Magnetic moments of Sr2NiSn3O9 (Fmm2)

The starting structure is that of Sr2CaTi3O9 (Fmm2), with Ca replaced by Ni, and Ti replaced by Sn.

VASP relaxed the atoms and the lattice in PBE+U, with PBE PAW potentials (O, Ni_pv, Sr_sv, Sn_d), a 520 eV cutoff, Gaussian smearing of 0.05 eV, U = 6.2 eV on Ni d and 4×4×4 k-points along the computed cell's own vectors. r2SCAN was run once at that geometry, with no U, from the same starting spins. The spins are collinear and spin–orbit coupling is left out, so no moment has an orbital part. An atom's moment is the part within a sphere round it, so the atoms' moments needn't add up to the cell's. In a test, such moments on V to Ni lay typically 0.2 to 0.4 μB from measured ordered moments. In a test, a search of spin orders like the one below ended with antiparallel spins for three in four known antiferromagnets, and with parallel ones for seven in eight ferromagnets.

Computing times, on virtual CPUs of a shared server
Method | k-points | Work | Runs | Total CPU time
PBE+U (VASP) | 4×4×4 | 1 cell of 30 atoms, relaxed | 3 | 3.3 h
r2SCAN (VASP) | 4×4×4 | 1 cell of 30 atoms, fixed geometry | 1 | 2 h
A total includes any relaxation, mostly from another method's geometry, and further runs for band edges, spin states, other properties or references, whose cells and meshes can differ.

A machine-learned potential finds that the relaxed structure, once disturbed, distorts and gains about 18 meV per atom or more. The PBE+U formation energy is against the pure elements, each relaxed by the same method but with no U on Ni. It includes the fitted corrections of Wang et al. (2021) that the Materials Project uses: −0.687 eV for each O and −2.541 eV for each Ni. In a test on known compounds, such values lay typically 0.05 eV per atom from measured enthalpies, and over 0.18 in one case of ten. It doesn't show whether the crystal is stable against other compounds.

The crystal is orthorhombic, Fmm2 (No. 42), with a = 8.094 Å, b = 24.449 Å, c = 8.112 Å. These and the sites are of the conventional cell, and the computed one has 30 atoms.

Element | Site | Position | Spin moment in PBE+U (μB) | Spin moment in r2SCAN (μB)
O | 8d | 0.2953, 0, 0.4915 | 0.00 | 0.00
O | 16e | 0.3176, 0.1657, 0.0308 | 0.03 | 0.06
O | 8c | 0, 0.3979, 0.4151 | 0.00 | 0.01
O | 8c | 0, 0.4282, 0.0488 | 0.05 | 0.08
O | 8c | 0, 0.2306, 0.0089 | 0.00 | 0.01
O | 16e | 0.1897, 0.0835, 0.2451 | 0.00 | 0.00
O | 8b | 1/4, 1/4, 0.2664 | 0.01 | 0.01
Ni | 8c | 0, 0.3552, 0.1889 | 1.79 | 1.66
Sr | 4a | 0, 0, 0.2670 | 0.00 | 0.00
Sr | 8c | 0, 0.1753, 0.2630 | 0.00 | 0.00
Sr | 4a | 0, 0, 0.7582 | 0.00 | 0.00
Sn | 16e | 0.2564, 0.0856, 0.4937 | 0.00 | 0.00
Sn | 8b | 1/4, 1/4, 0.0155 | 0.00 | 0.00

Property | Method and value
Net spin moment of the 30-atom cell | PBE+U gives 4.00 μB, r2SCAN gives 4.00 μB
Formation energy | PBE+U gives −2.239 eV/atom
Volume | PBE+U gives 13.38 Å³ per atom

In PBE+U the state given has parallel spins, and a gap at the computed k-points. Its spins started with sizes of 3 μB on Ni. The crystal was first relaxed from a start with parallel spins, and one other pattern of signs was then tried at that geometry. The first state is the one given. The other had antiparallel spins that cancel, and lay within 1 meV per atom of Ni of it, above or below. So small a difference leaves the true order open. The relaxation kept the symmetry of the atoms and their starting spins. Any distortions of under 0.02 Å were then averaged out.